Relaxed structures: Ca2CuGa3Al4

In Ca2CuGa3Al4, every Cu atom was replaced by Li, Ni or Pd. Each began in the structure of Ca2CuGa3Al4, and the atoms and the lattice relaxed within its symmetry.

Ca2CuGa3Al4 (P-4m2), relaxed in PBEsol (our DFT code):
{"group": "P-4m2", "cell": {"a": 4.145, "c": 10.997}, "sites": [["Al", "1c", 0.5, 0.5, 0.5], ["Al", "1d", 0, 0, 0.5], ["Al", "2g", 0, 0.5, 0.8707], ["Ca", "2g", 0, 0.5, 0.2429], ["Cu", "1a", 0, 0, 0], ["Ga", "1b", 0.5, 0.5, 0], ["Ga", "2g", 0, 0.5, 0.6436]]}

Ca2CuGa3Al4 (P-4m2), relaxed in vdW-DF3-opt1 (Quantum ESPRESSO):
{"group": "P-4m2", "cell": {"a": 4.147, "c": 10.961}, "sites": [["Al", "1c", 0.5, 0.5, 0.5], ["Al", "1d", 0, 0, 0.5], ["Al", "2g", 0, 0.5, 0.8709], ["Ca", "2g", 0, 0.5, 0.2425], ["Cu", "1a", 0, 0, 0], ["Ga", "1b", 0.5, 0.5, 0], ["Ga", "2g", 0, 0.5, 0.6437]]}

Ca2CuGa3Al4 (P-4m2), relaxed in WC (GPAW):
{"group": "P-4m2", "cell": {"a": 4.172, "c": 11.051}, "sites": [["Al", "1c", 0.5, 0.5, 0.5], ["Al", "1d", 0, 0, 0.5], ["Al", "2g", 0, 0.5, 0.8714], ["Ca", "2g", 0, 0.5, 0.2421], ["Cu", "1a", 0, 0, 0], ["Ga", "1b", 0.5, 0.5, 0], ["Ga", "2g", 0, 0.5, 0.6441]]}

Ca2CuGa3Al4 (P-4m2), relaxed in r2SCAN+rVV10 (our DFT code):
{"group": "P-4m2", "cell": {"a": 4.161, "c": 10.988}, "sites": [["Al", "1c", 0.5, 0.5, 0.5], ["Al", "1d", 0, 0, 0.5], ["Al", "2g", 0, 0.5, 0.871], ["Ca", "2g", 0, 0.5, 0.2423], ["Cu", "1a", 0, 0, 0], ["Ga", "1b", 0.5, 0.5, 0], ["Ga", "2g", 0, 0.5, 0.6428]]}

Ca2CuGa3Al4 (P-4m2), relaxed in HSE06 (our DFT code):
{"group": "P-4m2", "cell": {"a": 4.194, "c": 11.104}, "sites": [["Al", "1c", 0.5, 0.5, 0.5], ["Al", "1d", 0, 0, 0.5], ["Al", "2g", 0, 0.5, 0.8701], ["Ca", "2g", 0, 0.5, 0.2427], ["Cu", "1a", 0, 0, 0], ["Ga", "1b", 0.5, 0.5, 0], ["Ga", "2g", 0, 0.5, 0.6425]]}

Ca2CuGa3Al4 (P-4m2), relaxed in optB88-vdW (CP2K):
{"group": "P-4m2", "cell": {"a": 4.222, "c": 11.07}, "sites": [["Al", "1c", 0.5, 0.5, 0.5], ["Al", "1d", 0, 0, 0.5], ["Al", "2g", 0, 0.5, 0.8707], ["Ca", "2g", 0, 0.5, 0.2416], ["Cu", "1a", 0, 0, 0], ["Ga", "1b", 0.5, 0.5, 0], ["Ga", "2g", 0, 0.5, 0.6422]]}

Ca2LiGa3Al4 (P-4m2), relaxed in PBEsol (our DFT code):
{"group": "P-4m2", "cell": {"a": 4.185, "c": 11.173}, "sites": [["Al", "1c", 0.5, 0.5, 0.5], ["Al", "1d", 0, 0, 0.5], ["Al", "2g", 0, 0.5, 0.8649], ["Ca", "2g", 0, 0.5, 0.2519], ["Ga", "1b", 0.5, 0.5, 0], ["Ga", "2g", 0, 0.5, 0.6412], ["Li", "1a", 0, 0, 0]]}

Ca2LiGa3Al4 (P-4m2), relaxed in vdW-DF3-opt1 (Quantum ESPRESSO):
{"group": "P-4m2", "cell": {"a": 4.183, "c": 11.159}, "sites": [["Al", "1c", 0.5, 0.5, 0.5], ["Al", "1d", 0, 0, 0.5], ["Al", "2g", 0, 0.5, 0.865], ["Ca", "2g", 0, 0.5, 0.2517], ["Ga", "1b", 0.5, 0.5, 0], ["Ga", "2g", 0, 0.5, 0.6413], ["Li", "1a", 0, 0, 0]]}

Ca2LiGa3Al4 (P-4m2), relaxed in WC (GPAW):
{"group": "P-4m2", "cell": {"a": 4.212, "c": 11.245}, "sites": [["Al", "1c", 0.5, 0.5, 0.5], ["Al", "1d", 0, 0, 0.5], ["Al", "2g", 0, 0.5, 0.8649], ["Ca", "2g", 0, 0.5, 0.252], ["Ga", "1b", 0.5, 0.5, 0], ["Ga", "2g", 0, 0.5, 0.6413], ["Li", "1a", 0, 0, 0]]}

Ca2LiGa3Al4 (P-4m2), relaxed in r2SCAN+rVV10 (our DFT code):
{"group": "P-4m2", "cell": {"a": 4.204, "c": 11.167}, "sites": [["Al", "1c", 0.5, 0.5, 0.5], ["Al", "1d", 0, 0, 0.5], ["Al", "2g", 0, 0.5, 0.865], ["Ca", "2g", 0, 0.5, 0.251], ["Ga", "1b", 0.5, 0.5, 0], ["Ga", "2g", 0, 0.5, 0.6404], ["Li", "1a", 0, 0, 0]]}

Ca2LiGa3Al4 (P-4m2), relaxed in HSE06 (our DFT code):
{"group": "P-4m2", "cell": {"a": 4.229, "c": 11.261}, "sites": [["Al", "1c", 0.5, 0.5, 0.5], ["Al", "1d", 0, 0, 0.5], ["Al", "2g", 0, 0.5, 0.8652], ["Ca", "2g", 0, 0.5, 0.2502], ["Ga", "1b", 0.5, 0.5, 0], ["Ga", "2g", 0, 0.5, 0.6407], ["Li", "1a", 0, 0, 0]]}

Ca2NiGa3Al4 (P-4m2), unstable to distortion according to a learned potential, relaxed in PBEsol (our DFT code):
{"group": "P-4m2", "cell": {"a": 4.136, "c": 10.884}, "sites": [["Al", "1c", 0.5, 0.5, 0.5], ["Al", "1d", 0, 0, 0.5], ["Al", "2g", 0, 0.5, 0.8755], ["Ca", "2g", 0, 0.5, 0.2408], ["Ga", "1b", 0.5, 0.5, 0], ["Ga", "2g", 0, 0.5, 0.6451], ["Ni", "1a", 0, 0, 0]]}

Ca2NiGa3Al4 (P-4m2), unstable to distortion according to a learned potential, relaxed in vdW-DF3-opt1 (Quantum ESPRESSO):
{"group": "P-4m2", "cell": {"a": 4.14, "c": 10.844}, "sites": [["Al", "1c", 0.5, 0.5, 0.5], ["Al", "1d", 0, 0, 0.5], ["Al", "2g", 0, 0.5, 0.8757], ["Ca", "2g", 0, 0.5, 0.2405], ["Ga", "1b", 0.5, 0.5, 0], ["Ga", "2g", 0, 0.5, 0.6451], ["Ni", "1a", 0, 0, 0]]}

Ca2NiGa3Al4 (P-4m2), unstable to distortion according to a learned potential, relaxed in WC (GPAW):
{"group": "P-4m2", "cell": {"a": 4.153, "c": 10.972}, "sites": [["Al", "1c", 0.5, 0.5, 0.5], ["Al", "1d", 0, 0, 0.5], ["Al", "2g", 0, 0.5, 0.8762], ["Ca", "2g", 0, 0.5, 0.2391], ["Ga", "1b", 0.5, 0.5, 0], ["Ga", "2g", 0, 0.5, 0.646], ["Ni", "1a", 0, 0, 0]]}

Ca2NiGa3Al4 (P-4m2), unstable to distortion according to a learned potential, relaxed in r2SCAN+rVV10 (our DFT code):
{"group": "P-4m2", "cell": {"a": 4.143, "c": 10.907}, "sites": [["Al", "1c", 0.5, 0.5, 0.5], ["Al", "1d", 0, 0, 0.5], ["Al", "2g", 0, 0.5, 0.8756], ["Ca", "2g", 0, 0.5, 0.2402], ["Ga", "1b", 0.5, 0.5, 0], ["Ga", "2g", 0, 0.5, 0.6444], ["Ni", "1a", 0, 0, 0]]}

Ca2NiGa3Al4 (P-4m2), unstable to distortion according to a learned potential, relaxed in HSE06 (our DFT code):
{"group": "P-4m2", "cell": {"a": 4.17, "c": 10.992}, "sites": [["Al", "1c", 0.5, 0.5, 0.5], ["Al", "1d", 0, 0, 0.5], ["Al", "2g", 0, 0.5, 0.8761], ["Ca", "2g", 0, 0.5, 0.2397], ["Ga", "1b", 0.5, 0.5, 0], ["Ga", "2g", 0, 0.5, 0.6447], ["Ni", "1a", 0, 0, 0]]}

Ca2PdGa3Al4 (P-4m2), relaxed in PBEsol (our DFT code):
{"group": "P-4m2", "cell": {"a": 4.184, "c": 10.935}, "sites": [["Al", "1c", 0.5, 0.5, 0.5], ["Al", "1d", 0, 0, 0.5], ["Al", "2g", 0, 0.5, 0.8708], ["Ca", "2g", 0, 0.5, 0.2455], ["Ga", "1b", 0.5, 0.5, 0], ["Ga", "2g", 0, 0.5, 0.6424], ["Pd", "1a", 0, 0, 0]]}

Ca2PdGa3Al4 (P-4m2), relaxed in vdW-DF3-opt1 (Quantum ESPRESSO):
{"group": "P-4m2", "cell": {"a": 4.19, "c": 10.902}, "sites": [["Al", "1c", 0.5, 0.5, 0.5], ["Al", "1d", 0, 0, 0.5], ["Al", "2g", 0, 0.5, 0.8708], ["Ca", "2g", 0, 0.5, 0.245], ["Ga", "1b", 0.5, 0.5, 0], ["Ga", "2g", 0, 0.5, 0.6425], ["Pd", "1a", 0, 0, 0]]}

Ca2PdGa3Al4 (P-4m2), relaxed in WC (GPAW):
{"group": "P-4m2", "cell": {"a": 4.205, "c": 11.009}, "sites": [["Al", "1c", 0.5, 0.5, 0.5], ["Al", "1d", 0, 0, 0.5], ["Al", "2g", 0, 0.5, 0.8715], ["Ca", "2g", 0, 0.5, 0.2442], ["Ga", "1b", 0.5, 0.5, 0], ["Ga", "2g", 0, 0.5, 0.6432], ["Pd", "1a", 0, 0, 0]]}

Ca2PdGa3Al4 (P-4m2), relaxed in r2SCAN+rVV10 (our DFT code):
{"group": "P-4m2", "cell": {"a": 4.198, "c": 10.935}, "sites": [["Al", "1c", 0.5, 0.5, 0.5], ["Al", "1d", 0, 0, 0.5], ["Al", "2g", 0, 0.5, 0.8711], ["Ca", "2g", 0, 0.5, 0.245], ["Ga", "1b", 0.5, 0.5, 0], ["Ga", "2g", 0, 0.5, 0.6418], ["Pd", "1a", 0, 0, 0]]}

Ca2PdGa3Al4 (P-4m2), relaxed in HSE06 (our DFT code):
{"group": "P-4m2", "cell": {"a": 4.226, "c": 11.021}, "sites": [["Al", "1c", 0.5, 0.5, 0.5], ["Al", "1d", 0, 0, 0.5], ["Al", "2g", 0, 0.5, 0.8715], ["Ca", "2g", 0, 0.5, 0.2444], ["Ga", "1b", 0.5, 0.5, 0], ["Ga", "2g", 0, 0.5, 0.6421], ["Pd", "1a", 0, 0, 0]]}

Ca2PdGa3Al4 (P-4m2), relaxed in optB88-vdW (CP2K):
{"group": "P-4m2", "cell": {"a": 4.262, "c": 10.991}, "sites": [["Al", "1c", 0.5, 0.5, 0.5], ["Al", "1d", 0, 0, 0.5], ["Al", "2g", 0, 0.5, 0.8714], ["Ca", "2g", 0, 0.5, 0.2432], ["Ga", "1b", 0.5, 0.5, 0], ["Ga", "2g", 0, 0.5, 0.6417], ["Pd", "1a", 0, 0, 0]]}

Ca2LiGa3Al4 (P-4m2), held on the lattice of Ca2CuGa3Al4, relaxed in r2SCAN (our DFT code):
{"group": "P-4m2", "cell": {"a": 4.175, "c": 11.016}, "sites": [["Al", "1c", 0.5, 0.5, 0.5], ["Al", "1d", 0, 0, 0.5], ["Al", "2g", 0, 0.5, 0.8657], ["Ca", "2g", 0, 0.5, 0.2502], ["Ga", "1b", 0.5, 0.5, 0], ["Ga", "2g", 0, 0.5, 0.6407], ["Li", "1a", 0, 0, 0]]}

Ca2LiGa3Al4 (P-4m2), held on the lattice of Ca2CuGa3Al4, relaxed in PBEsol (our DFT code):
{"group": "P-4m2", "cell": {"a": 4.146, "c": 10.997}, "sites": [["Al", "1c", 0.5, 0.5, 0.5], ["Al", "1d", 0, 0, 0.5], ["Al", "2g", 0, 0.5, 0.8656], ["Ca", "2g", 0, 0.5, 0.2511], ["Ga", "1b", 0.5, 0.5, 0], ["Ga", "2g", 0, 0.5, 0.6416], ["Li", "1a", 0, 0, 0]]}

Ca2LiGa3Al4 (P-4m2), held on the lattice of Ca2CuGa3Al4, relaxed in vdW-DF3-opt1 (Quantum ESPRESSO):
{"group": "P-4m2", "cell": {"a": 4.147, "c": 10.961}, "sites": [["Al", "1c", 0.5, 0.5, 0.5], ["Al", "1d", 0, 0, 0.5], ["Al", "2g", 0, 0.5, 0.8658], ["Ca", "2g", 0, 0.5, 0.2507], ["Ga", "1b", 0.5, 0.5, 0], ["Ga", "2g", 0, 0.5, 0.6417], ["Li", "1a", 0, 0, 0]]}

Ca2LiGa3Al4 (P-4m2), held on the lattice of Ca2CuGa3Al4, relaxed in WC (GPAW):
{"group": "P-4m2", "cell": {"a": 4.172, "c": 11.049}, "sites": [["Al", "1c", 0.5, 0.5, 0.5], ["Al", "1d", 0, 0, 0.5], ["Al", "2g", 0, 0.5, 0.8656], ["Ca", "2g", 0, 0.5, 0.2511], ["Ga", "1b", 0.5, 0.5, 0], ["Ga", "2g", 0, 0.5, 0.6418], ["Li", "1a", 0, 0, 0]]}

Ca2LiGa3Al4 (P-4m2), held on the lattice of Ca2CuGa3Al4, relaxed in r2SCAN+rVV10 (our DFT code):
{"group": "P-4m2", "cell": {"a": 4.161, "c": 10.988}, "sites": [["Al", "1c", 0.5, 0.5, 0.5], ["Al", "1d", 0, 0, 0.5], ["Al", "2g", 0, 0.5, 0.8657], ["Ca", "2g", 0, 0.5, 0.2502], ["Ga", "1b", 0.5, 0.5, 0], ["Ga", "2g", 0, 0.5, 0.6409], ["Li", "1a", 0, 0, 0]]}

Ca2LiGa3Al4 (P-4m2), held on the lattice of Ca2CuGa3Al4, relaxed in HSE06 (our DFT code):
{"group": "P-4m2", "cell": {"a": 4.194, "c": 11.105}, "sites": [["Al", "1c", 0.5, 0.5, 0.5], ["Al", "1d", 0, 0, 0.5], ["Al", "2g", 0, 0.5, 0.8658], ["Ca", "2g", 0, 0.5, 0.2496], ["Ga", "1b", 0.5, 0.5, 0], ["Ga", "2g", 0, 0.5, 0.6411], ["Li", "1a", 0, 0, 0]]}
